Relaxed structures: PdPtTe2

The amount of Al in PdPtTe2 was varied, by putting it in place of one Pt atom (site 2 of 3) in cells of 32 and 16 atoms. In each cell the atoms and the lattice relaxed.

Al substituting for Pt (site 2 of 3) in PdPtTe2 (Pm), 12.5% Al, relaxed in PBE (VASP):
32
Lattice="-7.4286 0 -7.2931 7.2305 0 -7.0957 -0.0991 -7.5495 -7.1944" pbc="T T T"
Pd -0.254 -7.548 -17.987
Te -1.667 -5.846 -16.57
Pt 3.681 -7.519 -16.097
Te 2.055 -5.472 -15.767
Al -3.835 -3.775 -14.462
Pt -0.194 -5.638 -14.383
Pt -0.194 -1.911 -14.383
Te -2.412 -5.549 -12.963
Te -2.412 -2 -12.963
Te 4.882 -5.456 -12.912
Pd 3.259 -7.519 -12.569
Te -6.066 -5.837 -12.304
Te 1.249 -5.824 -12.186
Te 1.249 -1.726 -12.185
Pd -2.142 -3.775 -10.995
Pd 5.156 -3.775 -10.848
Pd -5.474 -3.775 -10.728
Pd 1.839 -3.775 -10.593
Te -1.552 -5.826 -9.396
Te -1.552 -1.724 -9.396
Te 5.762 -1.704 -9.277
Pt -3.549 -0.031 -9.002
Te -5.175 -2.078 -8.671
Te 2.122 -5.557 -8.621
Te 2.122 -1.992 -8.621
Pt -3.761 -3.775 -7.254
Pt -0.105 -5.629 -7.198
Pt -0.105 -1.921 -7.198
Te -2.348 -2.093 -5.817
Pd -3.971 -0.03 -5.474
Te 1.362 -1.713 -5.011
Pd -0.056 -0.002 -3.598

Al substituting for Pt (site 2 of 3) in PdPtTe2 (Pm), 25% Al, relaxed in PBE (VASP):
16
Lattice="0.1997 0 7.102 7.3912 0 0.1987 0 7.6254 0" pbc="T T T"
Pt 7.389 1.945 0.201
Pt 7.389 5.68 0.201
Te 5.152 2.046 1.596
Te 5.152 5.58 1.596
Pd 3.487 0 1.756
Te 1.501 1.74 2.159
Te 1.501 5.885 2.159
Pd 5.386 3.813 3.6
Pd 7.485 0 3.746
Pd 2.188 3.813 3.705
Te 6.084 1.731 5.143
Te 6.084 5.894 5.143
Pt 4.109 0 5.538
Te 2.446 2.036 5.71
Te 2.446 5.59 5.71
Al 3.914 3.813 7.189
